Relaxed structures: GeS

A uniaxial stress strained GeS along [010]. Positive strain is tensile. The atoms and the rest of the lattice relaxed, so that the only stress is the imposed one.

GeS (Pnma), -2% uniaxial strain along [010], relaxed in rev-vdW-DF2 (Quantum ESPRESSO):
{"group": "Pnma", "cell": {"a": 10.571, "b": 3.613, "c": 4.357}, "sites": [["Ge", "4c", 0.1224, 0.25, 0.1339], ["S", "4c", 0.1498, 0.75, 0.5071]]}

GeS (Pnma), -1% uniaxial strain along [010], relaxed in rev-vdW-DF2 (Quantum ESPRESSO):
{"group": "Pnma", "cell": {"a": 10.562, "b": 3.65, "c": 4.314}, "sites": [["Ge", "4c", 0.1225, 0.25, 0.1315], ["S", "4c", 0.1496, 0.75, 0.5069]]}

GeS (Pnma), +1% uniaxial strain along [010], relaxed in rev-vdW-DF2 (Quantum ESPRESSO):
{"group": "Pnma", "cell": {"a": 10.559, "b": 3.724, "c": 4.226}, "sites": [["Ge", "4c", 0.1234, 0.25, 0.1222], ["S", "4c", 0.149, 0.75, 0.5034]]}

GeS (Pnma), +2% uniaxial strain along [010], relaxed in rev-vdW-DF2 (Quantum ESPRESSO):
{"group": "Pnma", "cell": {"a": 10.565, "b": 3.761, "c": 4.191}, "sites": [["Ge", "4c", 0.124, 0.25, 0.1203], ["S", "4c", 0.1488, 0.75, 0.5035]]}

GeS (Pnma), +2% uniaxial strain along [010], other dimensions held, relaxed in rev-vdW-DF2 (Quantum ESPRESSO):
{"group": "Pnma", "cell": {"a": 10.557, "b": 3.761, "c": 4.266}, "sites": [["Ge", "4c", 0.1238, 0.25, 0.1236], ["S", "4c", 0.1493, 0.75, 0.5001]]}
